Relaxed structures: InGaN2

In strained InGaN2, one Ga atom in 8 was replaced by Si, Co or Ge. All runs used one cell of 32 atoms, in which the atoms and the lattice normal to the strained plane relaxed.

InGaN2 (P-4m2), under -2% of biaxial strain in the (001) plane, relaxed in PBE (VASP):
{"group": "P-4m2", "cell": {"a": 3.312, "c": 4.943}, "sites": [["Ga", "1c", 0.5, 0.5, 0.5], ["In", "1a", 0, 0, 0], ["N", "2g", 0, 0.5, 0.7209]]}

Si substituting for Ga in InGaN2 (P-4m2), under -2% of biaxial strain in the (001) plane, 1 in 8, relaxed in PBE (VASP):
{"group": "I-42m", "cell": {"a": 9.369, "c": 9.852}, "sites": [["Ga", "2b", 0, 0, 0.5], ["Ga", "4c", 0, 0.5, 0], ["Ga", "8i", 0.2479, 0.2479, 0.9975], ["In", "16j", 0.0003, 0.2485, 0.7505], ["N", "8i", 0.113, 0.113, 0.101], ["N", "8i", 0.1271, 0.1271, 0.6094], ["N", "16j", 0.125, 0.3746, 0.8886], ["Si", "2a", 0, 0, 0]]}

Co substituting for Ga in InGaN2 (P-4m2), under -2% of biaxial strain in the (001) plane, 1 in 8, spin-polarized, relaxed in PBE (VASP):
{"group": "I-42m", "cell": {"a": 9.369, "c": 9.87}, "sites": [["Co", "2a", 0, 0, 0], ["Ga", "2b", 0, 0, 0.5], ["Ga", "4c", 0, 0.5, 0], ["Ga", "8i", 0.2493, 0.2493, 0.4995], ["In", "16j", 0.0002, 0.2492, 0.2488], ["N", "8i", 0.1245, 0.1245, 0.611], ["N", "8i", 0.1248, 0.1248, 0.1069], ["N", "16j", 0.1246, 0.3748, 0.3892]]}

Ge substituting for Ga in InGaN2 (P-4m2), under -2% of biaxial strain in the (001) plane, 1 in 8, relaxed in PBE (VASP):
{"group": "I-42m", "cell": {"a": 9.369, "c": 9.934}, "sites": [["Ga", "2b", 0, 0, 0.5], ["Ga", "4c", 0, 0.5, 0], ["Ga", "8i", 0.25, 0.25, 0.4978], ["Ge", "2a", 0, 0, 0], ["In", "16j", 0.001, 0.2502, 0.749], ["N", "8i", 0.1203, 0.1203, 0.107], ["N", "8i", 0.126, 0.126, 0.6096], ["N", "16j", 0.1247, 0.3746, 0.8891]]}
